Computed properties of Zn2Sn2AsSb3 (C2)

The starting structure is a calculated one from the Open Quantum Materials Database.

Structure relaxed by r2SCAN in the program VASP. Also run on that structure: the hybrid HSE06 (VASP). Relaxed separately: PBEsol (VASP) and the machine-learned potential PET-OMat-S.

Computing times, on virtual CPUs of a shared Intel Xeon server
Method | k-points | One run
r2SCAN (VASP) | 7×7×7 | not given
r2SCAN (GPAW) | 7×7×7 | 12 min on 8 CPUs
PBEsol (VASP) | 7×7×7 | not given
MGGAC (VASP) | 7×7×7 | not given
rSCAN (VASP) | 7×7×7 | not given
HSE06 (VASP) | 4×4×4 | not given
PET-OMat-S | n/a | under 1 s on 1 CPU
One run is the wall time to compute the 8-atom cell from scratch, at fixed geometry with those k-points, plus any analysis of its bands, orbitals and charges, which differs between methods.

Spin-orbit coupling is left out of the properties listed below, though the crystal holds Sb.

The crystal is monoclinic (C2). Its primitive cell in fractional coordinates:
a, b, c = 7.605, 7.605, 6.202 Å; α, β, γ = 113.95°, 113.95°, 48.19°
Zn 0.1193 0.1185 0.8547
Zn 0.8815 0.8807 0.1453
As 0.2159 0.7841 0.5
Sn 0.5965 0.6475 0.3826
Sn 0.3525 0.4035 0.6174
Sb 0.76 0.24 0
Sb 0.9865 0.5125 0.7787
Sb 0.4875 0.0135 0.2213

Zn has 1 As at 2.47 and 3 Sb at 2.64 to 2.66 Å; Sn has 1 As at 2.66 and 3 Sb at 2.82 to 2.84 Å.

Method | Band gap (eV) | Formation energy (eV/atom) | Volume per atom (Å³) | Bulk modulus (GPa)
r2SCAN | 0.07 | −0.136 | 29.93 | n/a
HSE06 | 0.37 | n/a | n/a | n/a
PBEsol | 0.00 | −0.041 | 29.48 | n/a
PET-OMat-S | n/a | −0.076 | 31.11 | 42

The r2SCAN gap is so narrow that the bands may be crossed or inverted. MGGAC in the program VASP disagrees on the band gap, giving 0.86 eV.

At 0 K, PET-OMat-S finds no imaginary vibration in a supercell of 64 atoms.